Relaxed structures: ZrO2

Biaxial strain was applied to ZrO2 in the (100) plane. Positive strain is tensile. The atoms and the rest of the lattice relaxed, so that the only stress is the imposed one.

ZrO2 (P42/nmc), relaxed in WC (GPAW):
{"group": "P4_2/nmc", "origin": 2, "cell": {"a": 3.577, "c": 5.17}, "sites": [["O", "4d", 0.25, 0.25, 0.4507], ["Zr", "2a", 0.25, 0.75, 0.25]]}

ZrO2 (P42/nmc), -2% biaxial strain in the (100) plane, relaxed in r2SCAN (VASP):
{"group": "Pmmn", "origin": 2, "cell": {"a": 3.531, "b": 3.661, "c": 5.121}, "sites": [["O", "2b", 0.25, 0.75, 0.0429], ["O", "2b", 0.25, 0.75, 0.5468], ["Zr", "2a", 0.25, 0.25, 0.7479]]}

ZrO2 (P42/nmc), -2% biaxial strain in the (100) plane, relaxed in PBEsol (VASP):
{"group": "Pmmn", "origin": 2, "cell": {"a": 3.515, "b": 3.645, "c": 5.073}, "sites": [["O", "2b", 0.25, 0.75, 0.0375], ["O", "2b", 0.25, 0.75, 0.5422], ["Zr", "2a", 0.25, 0.25, 0.7482]]}

ZrO2 (P42/nmc), -1% biaxial strain in the (100) plane, relaxed in r2SCAN (VASP):
{"group": "Pmmn", "origin": 2, "cell": {"a": 3.567, "b": 3.632, "c": 5.173}, "sites": [["O", "2b", 0.25, 0.75, 0.0479], ["O", "2b", 0.25, 0.75, 0.5496], ["Zr", "2a", 0.25, 0.25, 0.7488]]}

ZrO2 (P42/nmc), -1% biaxial strain in the (100) plane, relaxed in PBEsol (VASP):
{"group": "Pmmn", "origin": 2, "cell": {"a": 3.551, "b": 3.615, "c": 5.124}, "sites": [["O", "2b", 0.25, 0.75, 0.0428], ["O", "2b", 0.25, 0.75, 0.545], ["Zr", "2a", 0.25, 0.25, 0.749]]}

ZrO2 (P42/nmc), +1% biaxial strain in the (100) plane, relaxed in r2SCAN (VASP):
{"group": "Pmmn", "origin": 2, "cell": {"a": 3.576, "b": 3.639, "c": 5.278}, "sites": [["O", "2b", 0.25, 0.75, 0.0551], ["O", "2b", 0.25, 0.75, 0.5562], ["Zr", "2a", 0.25, 0.25, 0.7485]]}

ZrO2 (P42/nmc), +1% biaxial strain in the (100) plane, relaxed in PBEsol (VASP):
{"group": "Pmmn", "origin": 2, "cell": {"a": 3.559, "b": 3.623, "c": 5.228}, "sites": [["O", "2b", 0.25, 0.75, 0.0505], ["O", "2b", 0.25, 0.75, 0.552], ["Zr", "2a", 0.25, 0.25, 0.7487]]}

ZrO2 (P42/nmc), +1% biaxial strain in the (100) plane, relaxed in WC (GPAW):
{"group": "Pmmn", "origin": 2, "cell": {"a": 3.549, "b": 3.613, "c": 5.221}, "sites": [["O", "2b", 0.25, 0.75, 0.0521], ["O", "2b", 0.25, 0.75, 0.5536], ["Zr", "2a", 0.25, 0.25, 0.7486]]}

ZrO2 (P42/nmc), +2% biaxial strain in the (100) plane, relaxed in r2SCAN (VASP):
{"group": "Pmmn", "origin": 2, "cell": {"a": 3.549, "b": 3.675, "c": 5.33}, "sites": [["O", "2b", 0.25, 0.75, 0.0584], ["O", "2b", 0.25, 0.75, 0.5599], ["Zr", "2a", 0.25, 0.25, 0.7467]]}

ZrO2 (P42/nmc), +2% biaxial strain in the (100) plane, relaxed in PBEsol (VASP):
{"group": "Pmmn", "origin": 2, "cell": {"a": 3.533, "b": 3.659, "c": 5.28}, "sites": [["O", "2b", 0.25, 0.75, 0.0536], ["O", "2b", 0.25, 0.75, 0.5559], ["Zr", "2a", 0.25, 0.25, 0.747]]}

ZrO2 (P42/nmc), +2% biaxial strain in the (100) plane, other dimensions held, relaxed in r2SCAN (VASP):
{"group": "Pmmn", "origin": 2, "cell": {"a": 3.603, "b": 3.675, "c": 5.33}, "sites": [["O", "2b", 0.25, 0.75, 0.061], ["O", "2b", 0.25, 0.75, 0.5615], ["Zr", "2a", 0.25, 0.25, 0.748]]}

ZrO2 (P42/nmc), +2% biaxial strain in the (100) plane, other dimensions held, relaxed in PBEsol (VASP):
{"group": "Pmmn", "origin": 2, "cell": {"a": 3.587, "b": 3.659, "c": 5.28}, "sites": [["O", "2b", 0.25, 0.75, 0.0564], ["O", "2b", 0.25, 0.75, 0.5575], ["Zr", "2a", 0.25, 0.25, 0.7482]]}
